Relaxed structures: CrTiCN

A uniaxial stress strained CrTiCN along [100]. Positive strain is tensile. Indices refer to the conventional cell of the ordered crystal (P4/mmm). The atoms and the rest of the lattice relaxed, so that the only stress is the imposed one.

CrTiCN (P4/mmm), -1% uniaxial strain along [100], spin-polarized, not the ground state, relaxed in LDA (VASP):
{"group": "Pmmm", "cell": {"a": 2.914, "b": 2.954, "c": 4.058}, "sites": [["C", "1c", 0, 0, 0.5], ["Cr", "1a", 0, 0, 0], ["N", "1f", 0.5, 0.5, 0], ["Ti", "1h", 0.5, 0.5, 0.5]]}

CrTiCN (P4/mmm), -2% uniaxial strain along [100], spin-polarized, not the ground state, relaxed in LDA (VASP):
{"group": "Pmmm", "cell": {"a": 2.884, "b": 2.967, "c": 4.062}, "sites": [["C", "1c", 0, 0, 0.5], ["Cr", "1a", 0, 0, 0], ["N", "1f", 0.5, 0.5, 0], ["Ti", "1h", 0.5, 0.5, 0.5]]}

CrTiCN (P4/mmm), -3% uniaxial strain along [100], spin-polarized, not the ground state, relaxed in LDA (VASP):
{"group": "Pmmm", "cell": {"a": 2.855, "b": 2.982, "c": 4.062}, "sites": [["C", "1c", 0, 0, 0.5], ["Cr", "1a", 0, 0, 0], ["N", "1f", 0.5, 0.5, 0], ["Ti", "1h", 0.5, 0.5, 0.5]]}

CrTiCN (P4/mmm), -3% uniaxial strain along [100], other dimensions held, spin-polarized, not the ground state, relaxed in LDA (VASP):
{"group": "Pmmm", "cell": {"a": 2.855, "b": 2.943, "c": 4.054}, "sites": [["C", "1c", 0, 0, 0.5], ["Cr", "1a", 0, 0, 0], ["N", "1f", 0.5, 0.5, 0], ["Ti", "1h", 0.5, 0.5, 0.5]]}
